Relaxed structures: WSSe

In WSSe, one W atom in 8 (next to 6 S) was replaced by V, Nb or Mo. All runs used one cell of 24 atoms, in which the atoms and the lattice relaxed.

V substituting for W (next to 6 S) in WSSe (P-6m2), 1 in 8, relaxed in PBE+D3(BJ) (VASP):
{"group": "P-6m2", "cell": {"a": 6.442, "c": 12.292}, "sites": [["S", "2h", "1/3", "2/3", 0.375], ["S", "6n", 0.3273, 0.1636, 0.3772], ["Se", "2g", 0, 0, 0.1389], ["Se", "6n", 0.5001, 0.0002, 0.139], ["V", "1b", 0, 0, 0.5], ["W", "1c", "1/3", "2/3", 0], ["W", "3j", 0.3333, 0.1667, 0], ["W", "3k", 0.5003, 0.0007, 0.5]]}

Nb substituting for W (next to 6 S) in WSSe (P-6m2), 1 in 8, relaxed in PBE+D3(BJ) (VASP):
{"group": "P-6m2", "cell": {"a": 6.48, "c": 12.32}, "sites": [["Nb", "1b", 0, 0, 0.5], ["S", "2h", "1/3", "2/3", 0.3762], ["S", "6n", 0.3384, 0.1692, 0.3742], ["Se", "2g", 0, 0, 0.138], ["Se", "6n", 0.5, 0, 0.138], ["W", "1c", "1/3", "2/3", 0], ["W", "3j", 0.3334, 0.1667, 0], ["W", "3k", 0.5009, 0.0017, 0.5]]}

Mo substituting for W (next to 6 S) in WSSe (P-6m2), 1 in 8, relaxed in PBE+D3(BJ) (VASP):
{"group": "P-6m2", "cell": {"a": 6.429, "c": 12.453}, "sites": [["Mo", "1b", 0, 0, 0.5], ["S", "2h", "1/3", "2/3", 0.3755], ["S", "6n", 0.3336, 0.1668, 0.3754], ["Se", "2g", 0, 0, 0.1375], ["Se", "6n", 0.5, 0, 0.1374], ["W", "1c", "1/3", "2/3", 0], ["W", "3j", 0.3333, 0.1666, 0], ["W", "3k", 0.5006, 0.0012, 0.5]]}
